Relaxed structures: W3MoO12

In W3MoO12 at 4 GPa, every Mo atom was replaced by S, Cr or Se. Each began in the structure of W3MoO12, and the atoms and the lattice relaxed at 4 GPa within its symmetry.

W3MoO12 (P4mm), at 4 GPa, relaxed in PBEsol (VASP):
{"group": "P4mm", "cell": {"a": 7.487, "c": 3.889}, "sites": [["Mo", "1b", 0.5, 0.5, 0.0694], ["O", "1a", 0, 0, 0.5181], ["O", "1b", 0.5, 0.5, 0.5117], ["O", "2c", 0, 0.5, 0.4825], ["O", "4e", 0, 0.25, 0.0007], ["O", "4f", 0.2511, 0.5, 0.9985], ["W", "1a", 0, 0, 0.0632], ["W", "2c", 0, 0.5, 0.9378]]}

W3SO12 (P4mm), at 4 GPa, relaxed in PBEsol (VASP):
{"group": "P4mm", "cell": {"a": 7.124, "c": 4.019}, "sites": [["O", "1a", 0, 0, 0.5815], ["O", "1b", 0.5, 0.5, 0.4099], ["O", "2c", 0, 0.5, 0.4855], ["O", "4e", 0, 0.2526, 0.0481], ["O", "4f", 0.273, 0.5, 0.9503], ["S", "1b", 0.5, 0.5, 0.0546], ["W", "1a", 0, 0, 0.1477], ["W", "2c", 0, 0.5, 0.9208]]}

W3CrO12 (P4mm), at 4 GPa, relaxed in PBEsol (VASP) (doubtful):
{"group": "P4mm", "cell": {"a": 7.36, "c": 3.905}, "sites": [["Cr", "1b", 0.5, 0.5, 0.064], ["O", "1a", 0, 0, 0.5452], ["O", "1b", 0.5, 0.5, 0.4665], ["O", "2c", 0, 0.5, 0.4814], ["O", "4e", 0, 0.2504, 0.0187], ["O", "4f", 0.2587, 0.5, 0.9805], ["W", "1a", 0, 0, 0.0952], ["W", "2c", 0, 0.5, 0.9348]]}

W3SeO12 (P4mm), at 4 GPa, relaxed in PBEsol (VASP) (doubtful):
{"group": "P4mm", "cell": {"a": 7.347, "c": 3.892}, "sites": [["O", "1a", 0, 0, 0.549], ["O", "1b", 0.5, 0.5, 0.4729], ["O", "2c", 0, 0.5, 0.4827], ["O", "4e", 0, 0.2508, 0.0224], ["O", "4f", 0.2596, 0.5, 0.9742], ["Se", "1b", 0.5, 0.5, 0.0543], ["W", "1a", 0, 0, 0.0975], ["W", "2c", 0, 0.5, 0.9373]]}
